Relaxed structures: Bi2Te2Se

Sheets with different numbers of (0001) layers were taken from layered Bi2Te2Se, stacked as in the bulk. Indices refer to the conventional cell of the ordered crystal (R-3m). Each sheet stands free in vacuum, and its atoms and in-plane lattice relaxed.

A sheet of Bi2Te2Se (R-3m), 3 layers, relaxed in PBE+D3(BJ) (VASP):
15
Lattice="4.2897 0 0 -2.1449 3.715 0 0 0 40.0194" pbc="T T F"
Te 2.145 1.238 6.47
Bi 0 2.477 8.241
Se 0 0 10.086
Bi 2.145 1.238 11.918
Te 0 2.477 13.701
Te 0 0 16.397
Bi 2.145 1.238 18.175
Se 0 2.477 20.01
Bi 0 0 21.844
Te 2.145 1.238 23.623
Te 0 2.477 26.319
Bi 0 0 28.101
Se 2.145 1.238 29.934
Bi 0 2.477 31.778
Te 0 0 33.55
